Relaxed structures: ScTe

Films of ScTe with (110) faces were cut to different thicknesses. Each has the bulk's composition, and bare surfaces. The in-plane lattice was held at the bulk's, and all atoms relaxed.

The (110) surface of ScTe (P4/nmm), 5.6 Å film, relaxed in r2SCAN:
8
Lattice="6.2474 0 0 0 5.7092 0 0 0 15.8153" pbc="T T F"
Te 4.559 1.427 6.112
Te 1.688 4.282 6.112
Sc 1.207 1.427 6.852
Sc 5.04 4.282 6.852
Sc 5.04 1.427 8.963
Sc 1.207 4.282 8.963
Te 1.688 1.427 9.703
Te 4.559 4.282 9.703

The (110) surface of ScTe (P4/nmm), 5.6 Å film, relaxed in PBEsol:
8
Lattice="6.0972 0 0 0 5.6314 0 0 0 15.8153" pbc="T T F"
Te 4.461 1.408 6.113
Te 1.636 4.224 6.113
Sc 1.296 1.408 6.857
Sc 4.802 4.224 6.857
Sc 4.802 1.408 8.958
Sc 1.296 4.224 8.958
Te 1.636 1.408 9.702
Te 4.461 4.224 9.702

The (110) surface of ScTe (P4/nmm), 8.4 Å film, relaxed in r2SCAN:
12
Lattice="6.2474 0 0 0 5.7092 0 0 0 18.6306" pbc="T T F"
Te 4.555 1.427 6.227
Te 1.692 4.282 6.227
Sc 1.144 1.427 6.675
Sc 5.103 4.282 6.675
Te 1.88 1.427 9.315
Sc 5.171 1.427 9.315
Sc 1.076 4.282 9.315
Te 4.368 4.282 9.315
Sc 1.144 1.427 11.956
Sc 5.103 4.282 11.956
Te 4.555 1.427 12.404
Te 1.692 4.282 12.404

The (110) surface of ScTe (P4/nmm), 8.4 Å film, relaxed in PBEsol:
12
Lattice="6.0972 0 0 0 5.6314 0 0 0 18.6306" pbc="T T F"
Te 4.411 1.408 6.283
Te 1.686 4.224 6.283
Sc 1.153 1.408 6.686
Sc 4.944 4.224 6.686
Te 1.858 1.408 9.315
Sc 5.022 1.408 9.315
Sc 1.076 4.224 9.315
Te 4.239 4.224 9.315
Sc 1.153 1.408 11.944
Sc 4.944 4.224 11.944
Te 4.411 1.408 12.348
Te 1.686 4.224 12.348

The (110) surface of ScTe (P4/nmm), 11.3 Å film, relaxed in r2SCAN:
16
Lattice="6.2474 0 0 0 5.7092 0 0 0 21.4459" pbc="T T F"
Te 4.542 1.427 6.071
Te 1.705 4.282 6.071
Sc 1.16 1.427 6.702
Sc 5.088 4.282 6.702
Sc 5.08 1.427 8.988
Sc 1.168 4.282 8.988
Te 1.756 1.427 9.451
Te 4.492 4.282 9.451
Te 4.492 1.427 11.995
Te 1.756 4.282 11.995
Sc 1.168 1.427 12.458
Sc 5.08 4.282 12.458
Sc 5.088 1.427 14.744
Sc 1.16 4.282 14.744
Te 1.705 1.427 15.375
Te 4.542 4.282 15.375

The (110) surface of ScTe (P4/nmm), 11.3 Å film, relaxed in PBEsol:
16
Lattice="6.0972 0 0 0 5.6314 0 0 0 21.4459" pbc="T T F"
Te 4.416 1.408 6.119
Te 1.682 4.224 6.119
Sc 1.189 1.408 6.74
Sc 4.908 4.224 6.74
Sc 4.926 1.408 9.007
Sc 1.171 4.224 9.007
Te 1.734 1.408 9.481
Te 4.363 4.224 9.481
Te 4.363 1.408 11.965
Te 1.734 4.224 11.965
Sc 1.171 1.408 12.439
Sc 4.926 4.224 12.439
Sc 4.908 1.408 14.706
Sc 1.189 4.224 14.706
Te 1.682 1.408 15.327
Te 4.416 4.224 15.327

The (110) surface of ScTe (P4/nmm), 14.1 Å film, relaxed in r2SCAN:
20
Lattice="6.2474 0 0 0 5.7092 0 0 0 24.2613" pbc="T T F"
Te 4.543 1.427 6.07
Te 1.704 4.282 6.07
Sc 1.148 1.427 6.642
Sc 5.1 4.282 6.642
Sc 5.129 1.427 9.025
Sc 1.118 4.282 9.025
Te 1.82 1.427 9.345
Te 4.427 4.282 9.345
Sc 1.158 1.427 12.131
Te 4.534 1.427 12.131
Te 1.713 4.282 12.131
Sc 5.089 4.282 12.131
Te 1.82 1.427 14.916
Te 4.427 4.282 14.916
Sc 5.129 1.427 15.236
Sc 1.118 4.282 15.236
Sc 1.148 1.427 17.619
Sc 5.1 4.282 17.619
Te 4.543 1.427 18.191
Te 1.704 4.282 18.191

The (110) surface of ScTe (P4/nmm), 14.1 Å film, relaxed in PBEsol:
20
Lattice="6.0972 0 0 0 5.6314 0 0 0 24.2613" pbc="T T F"
Te 4.411 1.408 6.195
Te 1.686 4.224 6.195
Sc 1.169 1.408 6.707
Sc 4.928 4.224 6.707
Sc 4.991 1.408 9.137
Sc 1.106 4.224 9.137
Te 1.817 1.408 9.389
Te 4.28 4.224 9.389
Sc 1.111 1.408 12.131
Te 4.351 1.408 12.131
Te 1.746 4.224 12.131
Sc 4.986 4.224 12.131
Te 1.817 1.408 14.873
Te 4.28 4.224 14.873
Sc 4.991 1.408 15.124
Sc 1.106 4.224 15.124
Sc 1.169 1.408 17.554
Sc 4.928 4.224 17.554
Te 4.411 1.408 18.067
Te 1.686 4.224 18.067
